Crystal record: Zr3Ge3Si6N16 (P1)

This crystal was modelled from Ge3Si3N8 (Cc; itself made from Si3N4 by substitution) by replacing 50% of the Ge by Sn in an ordered pattern, then replacing Sn by Zr.

Method
Structure relaxed by r2SCAN in the program VASP. Also run on that structure: the hybrid HSE06@PBE (GPAW).

Computing times, on virtual CPUs of a shared Intel Xeon server
Method | k-points | One run
r2SCAN (VASP) | 3×3×4 | not given
SCAN (VASP) | 3×3×4 | not given
HSE06@PBE (GPAW) | 2×2×2 | 6.2 min on 6 CPUs
One run is the wall time to compute the 28-atom cell from scratch, at fixed geometry with those k-points, plus any analysis of its bands, orbitals and charges, which differs between methods.

Structure
The crystal is triclinic (P1). Its primitive cell in POSCAR format:
Zr3Ge3Si6N16
1.0
0.1777 -4.0197 -6.9933
0.2294 -4.1404 7.0042
-6.0719 0.0343 -0.0088
N Si Zr Ge
16 6 3 3
Direct
0.9406 0.6042 0.5711
0.4023 0.346 0.5185
0.0471 0.669 0.0042
0.6736 0.0191 0.5143
0.9903 0 0.9877
0.6755 0.6416 0.2453
0.0348 0.0319 0.4876
0.3701 0.6657 0.356
0.9667 0.306 0.785
0.6117 0.9494 0.0737
0.3284 0.3688 0.0233
0.6703 0.3696 0.8675
0.6233 0.6702 0.7827
0.3126 0.9714 0.2849
0.0065 0.318 0.2444
0.3212 0.021 0.7511
0.4972 0.43 0.8024
0.4951 0.9042 0.3113
0.2686 0.0961 0.5047
0.9083 0.4951 0.8108
0.4339 0.4957 0.2882
0.0756 0.2467 0.0069
0.6022 0.0933 0.8151
0.8123 0.7648 0.5384
0.091 0.5987 0.3123
0.7344 0.8138 0.0322
0.932 0.1845 0.4944
0.1744 0.9252 0.9939

Stability
At 0 K, the machine-learned potential PET-OMat-S+D3(BJ) finds no imaginary vibration in a supercell of 56 atoms.

Properties
Band gap (eV): r2SCAN gives 3.30, HSE06@PBE gives 4.20
Formation energy (eV/atom): r2SCAN gives −1.030
Volume per atom (Å³): r2SCAN gives 12.38
Harmonic-mean electron mass (m_e): r2SCAN gives 0.548

In r2SCAN the gap is direct; the valence edge is mainly N p.